LuMn2Sb2 (P-3m1)

LuMn2Sb2 was derived from GdMn2Sb2 (P-3m1; itself made from YbMn2Sb2 by substitution) by replacing Gd by Lu.

The geometry is from PBE (VASP, 500 eV cutoff) under symmetry constraints. Single-point runs followed with rSCAN (VASP). Values from the machine-learned potential PET-OMat-S follow a separate relaxation.

Computing times, on virtual CPUs of a shared server
Method | k-points | One run
PBE (VASP) | 9×9×5 | 60 s on 6 CPUs
rSCAN (VASP) | 9×9×5 | 3.2 min on 8 CPUs
PET-OMat-S | n/a | under 1 s on 1 CPU
One run is the wall time to compute the 5-atom cell from scratch, at fixed geometry with those k-points, plus any analysis of its bands, orbitals and charges, which differs between methods.

The density of states is a broadened average over interpolated bands, and can be 20% or more from the value at the Fermi level itself. The formation energy's elemental references include antiferromagnetic fcc Mn. Bulk LuMn2Sb2 was computed with parallel spins. At its relaxed geometry under PBE, one antiparallel start ends about 160 meV per magnetic atom lower, so the moment, gap and stability given are not the ground state's.

The crystal is trigonal (P-3m1). Its primitive cell in POSCAR format:
LuMn2Sb2
1.0
4.3627 0 0
-2.1814 3.7782 0
0 0 7.2269
Mn Sb Lu
2 2 1
Direct
0.6667 0.3333 0.3793
0.3333 0.6667 0.6207
0.6667 0.3333 0.7597
0.3333 0.6667 0.2403
0 0 0

Property | Method and value
Formation energy (eV/atom) | PBE gives −0.151, PET-OMat-S gives −0.185
Spin moment per atom (μB) | PBE gives 1.60, rSCAN gives 1.76
Volume per atom (Å³) | PBE gives 23.82, PET-OMat-S gives 23.87
Density of states at E_F (states/eV per atom) | PBE gives 1.48, rSCAN gives 0.62

It has no band gap in PBE, and the states at the Fermi level are mainly Mn d.

At 0 K, PET-OMat-S finds almost no stiffness against one strain.